Relaxed structures: Cd2MgSe3

Films of Cd2MgSe3 with (100) faces were cut to different thicknesses. Each has the bulk's composition, and bare surfaces. Indices refer to the conventional cell of the ordered crystal (I-4m2). On the cubic axes of the simpler crystal in which Mg and Cd aren't told apart, (100) is of the type {110}. The in-plane lattice was held at the bulk's, and all atoms relaxed.

The (100) surface of Cd2MgSe3 (I-4m2), 4.3 Å film, relaxed in PBEsol (VASP):
12
Lattice="4.2822 0 0 0 18.0039 0 0 0 15.1411" pbc="T T F"
Se 0 4.759 6.273
Se 0 10.659 6.325
Se 0 16.803 6.255
Mg 2.141 17.743 7.205
Cd 2.141 5.81 7.28
Cd 2.141 11.741 7.28
Cd 0 2.739 7.862
Mg 0 8.741 7.936
Cd 0 14.812 7.861
Se 2.141 1.657 8.817
Se 2.141 7.801 8.886
Se 2.141 13.761 8.868

The (100) surface of Cd2MgSe3 (I-4m2), 6.4 Å film, relaxed in PBEsol (VASP):
18
Lattice="4.2822 0 0 0 18.0039 0 0 0 17.2822" pbc="T T F"
Se 0 4.46 6.314
Se 0 16.61 6.311
Se 0 10.463 6.392
Cd 2.141 5.747 6.929
Mg 2.141 17.8 6.852
Cd 2.141 11.766 6.968
Se 2.141 1.605 8.641
Cd 0 3.195 8.641
Se 2.141 7.715 8.641
Mg 0 9.2 8.641
Se 2.141 13.768 8.641
Cd 0 15.367 8.641
Cd 2.141 11.766 10.314
Cd 2.141 5.747 10.353
Mg 2.141 17.8 10.43
Se 0 10.463 10.89
Se 0 4.46 10.968
Se 0 16.61 10.971

The (100) surface of Cd2MgSe3 (I-4m2), 8.6 Å film, relaxed in PBEsol (VASP):
24
Lattice="4.2822 0 0 0 18.0039 0 0 0 19.4233" pbc="T T F"
Se 0 4.463 6.309
Se 0 10.45 6.284
Se 0 16.692 6.286
Cd 2.141 11.665 7.035
Cd 2.141 5.676 7.087
Mg 2.141 17.768 7.056
Mg 0 9.095 8.436
Cd 0 15.199 8.413
Cd 0 3.111 8.54
Se 2.141 7.67 8.732
Se 2.141 13.665 8.684
Se 2.141 1.571 8.832
Se 0 10.573 10.591
Se 0 4.663 10.74
Se 0 16.672 10.691
Cd 2.141 12.113 10.884
Mg 2.141 0.093 10.987
Cd 2.141 6.197 11.011
Cd 0 14.678 12.336
Cd 0 2.663 12.388
Mg 0 8.766 12.367
Se 2.141 1.448 13.14
Se 2.141 7.69 13.137
Se 2.141 13.465 13.114

The (100) surface of Cd2MgSe3 (I-4m2), 10.7 Å film, relaxed in PBEsol (VASP):
30
Lattice="4.2822 0 0 0 18.0039 0 0 0 21.5644" pbc="T T F"
Se 0 4.453 6.296
Se 0 16.555 6.297
Se 0 10.401 6.371
Cd 2.141 5.685 7.014
Cd 2.141 11.652 7.029
Mg 2.141 17.686 6.951
Cd 0 3.102 8.542
Cd 0 15.209 8.539
Mg 0 9.12 8.58
Se 2.141 1.55 8.658
Se 2.141 7.679 8.658
Se 2.141 13.658 8.661
Mg 2.141 0.115 10.782
Se 0 4.558 10.782
Cd 2.141 6.113 10.782
Se 0 10.515 10.782
Cd 2.141 12.092 10.782
Se 0 16.666 10.782
Se 2.141 1.55 12.907
Se 2.141 7.679 12.907
Se 2.141 13.658 12.904
Cd 0 3.102 13.022
Mg 0 9.12 12.985
Cd 0 15.209 13.025
Cd 2.141 11.652 14.536
Cd 2.141 5.685 14.551
Mg 2.141 17.686 14.614
Se 0 10.401 15.193
Se 0 4.453 15.268
Se 0 16.555 15.267
